Relaxed structures: HgZnSeTe

A uniaxial stress strained HgZnSeTe along [0001]. Positive strain is tensile. Indices refer to the conventional cell of the ordered crystal (R3m). The atoms and the rest of the lattice relaxed, so that the only stress is the imposed one.

HgZnSeTe (R3m), -1% uniaxial strain along [0001], relaxed in PBE (VASP):
{"group": "R3m", "cell": {"a": 4.416, "c": 21.245}, "sites": [["Hg", "3a", 0, 0, 0.0031], ["Se", "3a", 0, 0, 0.3806], ["Te", "3a", 0, 0, 0.8696], ["Zn", "3a", 0, 0, 0.4967]]}

HgZnSeTe (R3m), -2% uniaxial strain along [0001], relaxed in PBE (VASP):
{"group": "R3m", "cell": {"a": 4.428, "c": 21.031}, "sites": [["Hg", "3a", 0, 0, 0.0036], ["Se", "3a", 0, 0, 0.3802], ["Te", "3a", 0, 0, 0.8692], ["Zn", "3a", 0, 0, 0.497]]}

HgZnSeTe (R3m), -3% uniaxial strain along [0001], relaxed in PBE (VASP):
{"group": "R3m", "cell": {"a": 4.441, "c": 20.816}, "sites": [["Hg", "3a", 0, 0, 0.0041], ["Se", "3a", 0, 0, 0.3797], ["Te", "3a", 0, 0, 0.8688], ["Zn", "3a", 0, 0, 0.4974]]}

HgZnSeTe (R3m), -3% uniaxial strain along [0001], other dimensions held, relaxed in PBE (VASP):
{"group": "R3m", "cell": {"a": 4.404, "c": 20.816}, "sites": [["Hg", "3a", 0, 0, 0.0038], ["Se", "3a", 0, 0, 0.3799], ["Te", "3a", 0, 0, 0.8689], ["Zn", "3a", 0, 0, 0.4973]]}
